Relaxed structures: Y3Ru3Zn8

One point defect at a time was put into Y3Ru3Zn8: Y vacancy (12-fold site); Ru interstitial. The perfect cell has 28 atoms. Its lattice was held, and the atoms relaxed.

Y3Ru3Zn8 (C2/m), relaxed in r2SCAN:
{"group": "C2/m", "cell": {"a": 13.264, "b": 8.994, "c": 4.256, "beta": 108.7}, "sites": [["Ru", "2b", 0, 0.5, 0], ["Ru", "4h", 0, 0.3263, 0.5], ["Y", "2a", 0, 0, 0], ["Y", "4i", 0.1975, 0.5, 0.697], ["Zn", "8j", 0.13, 0.2805, 0.1298], ["Zn", "8j", 0.155, 0.1412, 0.6546]]}

Y3Ru3Zn8 (C2/m), relaxed in r2SCAN+D3(BJ):
{"group": "C2/m", "cell": {"a": 13.182, "b": 8.933, "c": 4.231, "beta": 108.7}, "sites": [["Ru", "2b", 0, 0.5, 0], ["Ru", "4h", 0, 0.3252, 0.5], ["Y", "2a", 0, 0, 0], ["Y", "4i", 0.1978, 0.5, 0.6973], ["Zn", "8j", 0.1312, 0.2802, 0.131], ["Zn", "8j", 0.1557, 0.1407, 0.6553]]}

A neutral Y vacancy (12-fold site) in Y3Ru3Zn8 (C2/m), 28-atom cell, relaxed in r2SCAN:
{"group": "C2/m", "cell": {"a": 13.266, "b": 8.994, "c": 8.512, "beta": 108.73}, "sites": [["Ru", "2b", 0, 0.5, 0], ["Ru", "2d", 0, 0.5, 0.5], ["Ru", "8j", 0.0004, 0.3303, 0.2562], ["Y", "2c", 0, 0, 0.5], ["Y", "4i", 0.1969, 0.5, 0.8574], ["Y", "4i", 0.1979, 0.5, 0.3408], ["Zn", "8j", 0.1106, 0.2607, 0.0561], ["Zn", "8j", 0.1315, 0.2824, 0.5666], ["Zn", "8j", 0.1499, 0.1401, 0.8249], ["Zn", "8j", 0.156, 0.1412, 0.3301]]}

A neutral Y vacancy (12-fold site) in Y3Ru3Zn8 (C2/m), 28-atom cell, relaxed in PBEsol:
{"group": "C2/m", "cell": {"a": 13.14, "b": 8.939, "c": 8.452, "beta": 108.77}, "sites": [["Ru", "2b", 0, 0.5, 0], ["Ru", "2d", 0, 0.5, 0.5], ["Ru", "8j", 0.0001, 0.33, 0.256], ["Y", "2c", 0, 0, 0.5], ["Y", "4i", 0.1966, 0.5, 0.8569], ["Y", "4i", 0.1972, 0.5, 0.3408], ["Zn", "8j", 0.1127, 0.2617, 0.057], ["Zn", "8j", 0.1323, 0.2825, 0.5667], ["Zn", "8j", 0.1529, 0.1403, 0.8258], ["Zn", "8j", 0.1568, 0.1405, 0.3305]]}

A neutral Y vacancy (12-fold site) in Y3Ru3Zn8 (C2/m), 28-atom cell, relaxed in r2SCAN+D3(BJ):
{"group": "C2/m", "cell": {"a": 13.184, "b": 8.933, "c": 8.461, "beta": 108.73}, "sites": [["Ru", "2b", 0, 0.5, 0], ["Ru", "2d", 0, 0.5, 0.5], ["Ru", "8j", 0.0002, 0.3287, 0.2563], ["Y", "2c", 0, 0, 0.5], ["Y", "4i", 0.1975, 0.5, 0.8578], ["Y", "4i", 0.1977, 0.5, 0.3405], ["Zn", "8j", 0.1113, 0.2597, 0.0565], ["Zn", "8j", 0.1328, 0.2822, 0.5671], ["Zn", "8j", 0.1516, 0.1399, 0.8255], ["Zn", "8j", 0.1566, 0.1405, 0.3305]]}
